Relaxed structures: Mo2RhPt

In Mo2RhPt, every Pt atom was replaced by Al or Cu. Each began in the structure of Mo2RhPt, and the atoms and the lattice relaxed within its symmetry.

Mo2RhPt (P4/mmm), relaxed in vdW-DF2 (VASP):
{"group": "P4/mmm", "cell": {"a": 3.959, "c": 4.149}, "sites": [["Mo", "2e", 0, 0.5, 0.5], ["Pt", "1c", 0.5, 0.5, 0], ["Rh", "1a", 0, 0, 0]]}

Mo2RhAl (P4/mmm), unstable to distortion according to a learned potential, relaxed in PBEsol (VASP):
{"group": "P4/mmm", "cell": {"a": 3.628, "c": 4.419}, "sites": [["Al", "1c", 0.5, 0.5, 0], ["Mo", "2e", 0, 0.5, 0.5], ["Rh", "1a", 0, 0, 0]]}

Mo2RhAl (P4/mmm), unstable to distortion according to a learned potential, relaxed in vdW-DF2 (VASP):
{"group": "P4/mmm", "cell": {"a": 3.738, "c": 4.566}, "sites": [["Al", "1c", 0.5, 0.5, 0], ["Mo", "2e", 0, 0.5, 0.5], ["Rh", "1a", 0, 0, 0]]}

Mo2RhCu (P4/mmm), relaxed in PBEsol (VASP):
{"group": "P4/mmm", "cell": {"a": 3.744, "c": 3.949}, "sites": [["Cu", "1c", 0.5, 0.5, 0], ["Mo", "2e", 0, 0.5, 0.5], ["Rh", "1a", 0, 0, 0]]}

Mo2RhCu (P4/mmm), relaxed in vdW-DF2 (VASP):
{"group": "P4/mmm", "cell": {"a": 3.878, "c": 4.105}, "sites": [["Cu", "1c", 0.5, 0.5, 0], ["Mo", "2e", 0, 0.5, 0.5], ["Rh", "1a", 0, 0, 0]]}

Mo2RhCu (P4/mmm), held on the lattice of Mo2RhPt, relaxed in r2SCAN (VASP):
{"group": "P4/mmm", "cell": {"a": 3.84, "c": 4.031}, "sites": [["Cu", "1c", 0.5, 0.5, 0], ["Mo", "2e", 0, 0.5, 0.5], ["Rh", "1a", 0, 0, 0]]}

Mo2RhCu (P4/mmm), held on the lattice of Mo2RhPt, relaxed in PBEsol (VASP):
{"group": "P4/mmm", "cell": {"a": 3.818, "c": 3.999}, "sites": [["Cu", "1c", 0.5, 0.5, 0], ["Mo", "2e", 0, 0.5, 0.5], ["Rh", "1a", 0, 0, 0]]}

Mo2RhCu (P4/mmm), held on the lattice of Mo2RhPt, relaxed in vdW-DF2 (VASP):
{"group": "P4/mmm", "cell": {"a": 3.959, "c": 4.149}, "sites": [["Cu", "1c", 0.5, 0.5, 0], ["Mo", "2e", 0, 0.5, 0.5], ["Rh", "1a", 0, 0, 0]]}
